ZrPd2Ag (I4/mmm)

ZrPd2Ag was derived from ZrPd2Au (I4/mmm) by replacing Au by Ag.

Method
We optimised the atoms and lattice with plane-wave r2SCAN in our DFT code, keeping the symmetry. For comparison we relaxed it with the hybrid HSE06 (our DFT code).

Computing times, on virtual CPUs of a shared AMD EPYC server
Method | k-points | One run
r2SCAN (our DFT code) | 12×12×12 | 52 s on 1 CPU
r2SCAN-L (VASP) | 12×12×12 | not given
r2SCAN+SOC (our DFT code) | 12×12×12 | 1.7 min on 1 CPU
HISS (our DFT code) | 10×10×10 | 37 s on 8 CPUs
HSE06 (our DFT code) | 10×10×10 | 33 s on 8 CPUs
PBEsol+DMFT (w2dynamics) | 14×14×14 | not given
One run is the wall time to compute the 4-atom cell from scratch, at fixed geometry with those k-points, plus any analysis of its bands, orbitals and charges, which differs between methods. DMFT's k-points and times are for primitive cells, which can have fewer atoms, and one run covers its bands and all the iterations of its loop.

The plasma energy is the unscreened one, from the bands' slopes on the Fermi surface, which was sampled on a fine grid of its own, and not on the k-mesh. It is not the plasmon's energy, which is shifted by transitions between bands. Among metals that have been measured, Drude fits to optical data mostly come within 10% of such values for simple and noble metals. They are up to about 40% lower for transition metals and their compounds, and lower still for strongly correlated ones. The mean over directions is a root mean square. The resistivity is only the part that phonons cause in a perfect, ordered crystal, by the Boltzmann equation with harmonic phonons and no thermal expansion. In tests, half of 74 compounds measured 1.1 to 2 times r2SCAN's value, or 1.2 to 2.1 times PBEsol's, in part from their defects. A quarter measured more, carbides often several times as much, and a few about a third less than was computed. The mean over directions is the inverse of the mean conductivity, and is near a polycrystal's value. HSE06 tends to make a metal's bands too wide and its moments too large, so a GGA is often nearer to measurement.

Structure
The crystal is tetragonal (I4/mmm). Its primitive cell in fractional coordinates:
a, b, c = 4.912, 4.912, 4.912 Å; α, β, γ = 130.62°, 130.62°, 72.41°
Zr 0 0 0
Pd 0.75 0.25 0.5
Pd 0.25 0.75 0.5
Ag 0.5 0.5 0

Properties
Formation energy (eV/atom): r2SCAN gives −0.578, HSE06 gives −0.673
Volume per atom (Å³): r2SCAN gives 16.69, HSE06 gives 16.66
Resistivity from phonons at 300 K (mean over directions), in μΩ cm: r2SCAN gives 10.6
Drude plasma energy (mean over directions), in eV: r2SCAN gives 4.53

It has no band gap in r2SCAN. It has none in HISS or HSE06 either. Dynamical mean-field theory (PBEsol+DMFT in w2dynamics; U = 5.1 eV and J = 0.7 eV on Pd d) describes the paramagnet at 600 K. Such results depend on U and J. The paramagnet is a Fermi liquid. It has a mass enhancement of 1.0 and no large unscreened d moment.

Stability
At 0 K, r2SCAN finds no imaginary vibration in a supercell of 500 atoms.